Sr2YScPt4Zn2 (C222)

Sr2YScPt4Zn2 was built from SrScPt2Zn (I-4m2) by replacing 50% of the Sc by Y in an ordered pattern.

Structure relaxed by r2SCAN in our DFT code. Relaxed separately: the hybrid HSE06 (our DFT code) and PBEsol (our DFT code).

Computing times, on virtual CPUs of a shared AMD EPYC server
Method | k-points | One run
r2SCAN (our DFT code) | 5×6×6 | 1.9 min on 1 CPU
PBEsol (our DFT code) | 5×6×6 | 74 s on 1 CPU
MS0 (VASP) | 5×6×6 | not given
r2SCAN+SOC (our DFT code) | 5×6×6 | 2 min on 2 CPUs
HSE06 (our DFT code) | 5×6×6 | 72 s on 8 CPUs
One run is the wall time to compute the 10-atom cell from scratch, at fixed geometry with those k-points, plus any analysis of its bands, orbitals and charges, which differs between methods.

HSE06 tends to make a metal's bands too wide and its moments too large, so a GGA is often nearer to measurement. The density of states is a broadened average over interpolated bands, and can be 20% or more from the value at the Fermi level itself.

The crystal is orthorhombic (C222). Its primitive cell in JSON:
{"lattice_angstrom": [[-4.2674, 4.2674, 0.0], [-4.2643, -4.2643, 0.0], [-2.1322, -2.1322, 6.0556]], "species": ["Y", "Sc", "Zn", "Zn", "Sr", "Sr", "Pt", "Pt", "Pt", "Pt"], "fractional": [[0.75, 0.5, 0.5], [0.25, 0.0, 0.5], [0.75, 0.0, 0.5], [0.25, 0.5, 0.5], [0.9997, 0.0, 0.0], [0.5003, 0.5, 0.0], [0.0091, 0.6182, 0.7787], [0.4909, 0.1032, 0.7787], [0.4909, 0.8968, 0.2213], [0.0091, 0.3818, 0.2213]]}

At 0 K, r2SCAN finds no imaginary vibration at the zone centre. Its r2SCAN energy of mixing from SrScPt2Zn and SrYPt2Zn in the I-4m2 structure is +3 meV/atom.

Property | r2SCAN | HSE06 | PBEsol
Formation energy (eV/atom) | −0.946 | −0.945 | −0.820
Volume per atom (Å³) | 22.04 | 22.30 | 21.47
Bulk modulus (GPa) | n/a | 82 | 89
Density of states within 0.4 eV of E_F (states/eV per atom) | 0.51 | 0.43 | 0.52
Shear modulus (GPa) | n/a | 27 | 29

It has no band gap in r2SCAN. It has none in HSE06 either.